Relaxed structures: HfSc5Ru8In2

In HfSc5Ru8In2, every Hf atom was replaced by Ti, Zr or Nb. Each began in the structure of HfSc5Ru8In2, and the atoms and the lattice relaxed within its symmetry.

Sc5TiRu8In2 (P2/m), relaxed in PBEsol (our DFT code):
{"group": "P2/m", "cell": {"a": 7.705, "b": 4.468, "c": 7.751, "beta": 109.66}, "sites": [["In", "1e", 0.5, 0.5, 0], ["In", "1g", 0.5, 0, 0.5], ["Ru", "2m", 0.1209, 0, 0.365], ["Ru", "2m", 0.3583, 0, 0.1187], ["Ru", "2n", 0.1207, 0.5, 0.8805], ["Ru", "2n", 0.3699, 0.5, 0.624], ["Sc", "1f", 0, 0.5, 0.5], ["Sc", "2m", 0.2557, 0, 0.752], ["Sc", "2n", 0.2538, 0.5, 0.2512], ["Ti", "1a", 0, 0, 0]]}

Sc5TiRu8In2 (P2/m), relaxed in N12 (VASP):
{"group": "P2/m", "cell": {"a": 7.722, "b": 4.475, "c": 7.76, "beta": 109.69}, "sites": [["In", "1e", 0.5, 0.5, 0], ["In", "1g", 0.5, 0, 0.5], ["Ru", "2m", 0.1206, 0, 0.364], ["Ru", "2m", 0.3578, 0, 0.1183], ["Ru", "2n", 0.1205, 0.5, 0.8811], ["Ru", "2n", 0.3696, 0.5, 0.6239], ["Sc", "1f", 0, 0.5, 0.5], ["Sc", "2m", 0.2549, 0, 0.7514], ["Sc", "2n", 0.254, 0.5, 0.2517], ["Ti", "1a", 0, 0, 0]]}

Sc5TiRu8In2 (P2/m), relaxed in HSE06 (our DFT code):
{"group": "P2/m", "cell": {"a": 7.74, "b": 4.491, "c": 7.794, "beta": 109.7}, "sites": [["In", "1e", 0.5, 0.5, 0], ["In", "1g", 0.5, 0, 0.5], ["Ru", "2m", 0.1216, 0, 0.3649], ["Ru", "2m", 0.3597, 0, 0.1193], ["Ru", "2n", 0.1208, 0.5, 0.8811], ["Ru", "2n", 0.373, 0.5, 0.6253], ["Sc", "1f", 0, 0.5, 0.5], ["Sc", "2m", 0.2546, 0, 0.7529], ["Sc", "2n", 0.2525, 0.5, 0.2501], ["Ti", "1a", 0, 0, 0]]}

ZrSc5Ru8In2 (P2/m), relaxed in PBEsol (our DFT code):
{"group": "P2/m", "cell": {"a": 7.763, "b": 4.503, "c": 7.799, "beta": 109.59}, "sites": [["In", "1e", 0.5, 0.5, 0], ["In", "1g", 0.5, 0, 0.5], ["Ru", "2m", 0.1234, 0, 0.3727], ["Ru", "2m", 0.3687, 0, 0.1224], ["Ru", "2n", 0.1239, 0.5, 0.8754], ["Ru", "2n", 0.3701, 0.5, 0.6239], ["Sc", "1f", 0, 0.5, 0.5], ["Sc", "2m", 0.2571, 0, 0.7495], ["Sc", "2n", 0.259, 0.5, 0.2555], ["Zr", "1a", 0, 0, 0]]}

ZrSc5Ru8In2 (P2/m), relaxed in N12 (VASP):
{"group": "P2/m", "cell": {"a": 7.783, "b": 4.51, "c": 7.811, "beta": 109.56}, "sites": [["In", "1e", 0.5, 0.5, 0], ["In", "1g", 0.5, 0, 0.5], ["Ru", "2m", 0.1233, 0, 0.3731], ["Ru", "2m", 0.3686, 0, 0.1224], ["Ru", "2n", 0.1238, 0.5, 0.8751], ["Ru", "2n", 0.3703, 0.5, 0.6241], ["Sc", "1f", 0, 0.5, 0.5], ["Sc", "2m", 0.2572, 0, 0.7494], ["Sc", "2n", 0.2585, 0.5, 0.2555], ["Zr", "1a", 0, 0, 0]]}

ZrSc5Ru8In2 (P2/m), relaxed in HSE06 (our DFT code):
{"group": "P2/m", "cell": {"a": 7.8, "b": 4.527, "c": 7.843, "beta": 109.64}, "sites": [["In", "1e", 0.5, 0.5, 0], ["In", "1g", 0.5, 0, 0.5], ["Ru", "2m", 0.1242, 0, 0.3726], ["Ru", "2m", 0.3694, 0, 0.1228], ["Ru", "2n", 0.1243, 0.5, 0.8767], ["Ru", "2n", 0.3721, 0.5, 0.6247], ["Sc", "1f", 0, 0.5, 0.5], ["Sc", "2m", 0.2566, 0, 0.7498], ["Sc", "2n", 0.2582, 0.5, 0.2554], ["Zr", "1a", 0, 0, 0]]}

Sc5NbRu8In2 (P2/m), relaxed in PBEsol (our DFT code):
{"group": "P2/m", "cell": {"a": 7.72, "b": 4.487, "c": 7.775, "beta": 109.66}, "sites": [["In", "1e", 0.5, 0.5, 0], ["In", "1g", 0.5, 0, 0.5], ["Nb", "1a", 0, 0, 0], ["Ru", "2m", 0.1203, 0, 0.3653], ["Ru", "2m", 0.3588, 0, 0.1181], ["Ru", "2n", 0.1208, 0.5, 0.8799], ["Ru", "2n", 0.3684, 0.5, 0.6241], ["Sc", "1f", 0, 0.5, 0.5], ["Sc", "2m", 0.2576, 0, 0.7503], ["Sc", "2n", 0.2583, 0.5, 0.2549]]}

Sc5NbRu8In2 (P2/m), relaxed in N12 (VASP):
{"group": "P2/m", "cell": {"a": 7.735, "b": 4.496, "c": 7.79, "beta": 109.68}, "sites": [["In", "1e", 0.5, 0.5, 0], ["In", "1g", 0.5, 0, 0.5], ["Nb", "1a", 0, 0, 0], ["Ru", "2m", 0.12, 0, 0.365], ["Ru", "2m", 0.3585, 0, 0.1178], ["Ru", "2n", 0.1207, 0.5, 0.8803], ["Ru", "2n", 0.3687, 0.5, 0.6242], ["Sc", "1f", 0, 0.5, 0.5], ["Sc", "2m", 0.2575, 0, 0.7496], ["Sc", "2n", 0.258, 0.5, 0.2557]]}

Sc5NbRu8In2 (P2/m), relaxed in HSE06 (our DFT code):
{"group": "P2/m", "cell": {"a": 7.755, "b": 4.506, "c": 7.824, "beta": 109.74}, "sites": [["In", "1e", 0.5, 0.5, 0], ["In", "1g", 0.5, 0, 0.5], ["Nb", "1a", 0, 0, 0], ["Ru", "2m", 0.1208, 0, 0.3644], ["Ru", "2m", 0.3587, 0, 0.1179], ["Ru", "2n", 0.1206, 0.5, 0.8809], ["Ru", "2n", 0.3709, 0.5, 0.6253], ["Sc", "1f", 0, 0.5, 0.5], ["Sc", "2m", 0.2572, 0, 0.7508], ["Sc", "2n", 0.2574, 0.5, 0.254]]}
